Relaxed structures: GaScO3

Shear strain was applied to GaScO3 between [001] and [010]. The strain is the decrease of the right angle between them, in hundredths of a radian. Indices refer to the conventional cell of the ordered crystal (Cm). Only the atoms relaxed in the strained cells.

GaScO3 (Cm), +1.8% shear strain between [001] and [010], relaxed in PBEsol (VASP):
10
Lattice="0.0278 3.0901 0 6.4178 0.0578 -0.0004 -1.7037 -1.5603 -5.641" pbc="T T T"
O -0.241 -0.003 -5.366
Ga -0.092 1.538 -4.333
Sc 3.108 0.005 -3.961
O 1.748 1.563 -3.839
O 4.652 1.582 -3.356
O 0.346 0.012 -2.056
O 2.831 0.025 -1.828
Ga 1.559 1.561 -1.687
Sc 4.852 0.057 -1.501
O 4.946 1.598 -0.281

GaScO3 (Cm), +3.6% shear strain between [001] and [010], relaxed in PBEsol (VASP):
10
Lattice="0.0556 3.0901 0 6.4178 0.1155 -0.0004 -1.7176 -1.5755 -5.641" pbc="T T T"
O -0.24 -0.007 -5.367
Ga -0.079 1.531 -4.334
Sc 3.103 0.01 -3.962
O 1.76 1.581 -3.84
O 4.669 1.621 -3.355
O 0.347 0.024 -2.053
O 2.833 0.05 -1.83
Ga 1.573 1.577 -1.686
Sc 4.853 0.113 -1.501
O 4.961 1.651 -0.28

GaScO3 (Cm), +5.4% shear strain between [001] and [010], relaxed in PBEsol (VASP):
10
Lattice="0.0834 3.0901 0 6.4178 0.1733 -0.0004 -1.7316 -1.5907 -5.641" pbc="T T T"
O -0.237 -0.011 -5.367
Ga -0.067 1.525 -4.336
Sc 3.094 0.01 -3.963
O 1.771 1.596 -3.84
O 4.688 1.661 -3.353
O 0.349 0.036 -2.049
O 2.836 0.075 -1.833
Ga 1.586 1.592 -1.684
Sc 4.853 0.173 -1.503
O 4.976 1.707 -0.28
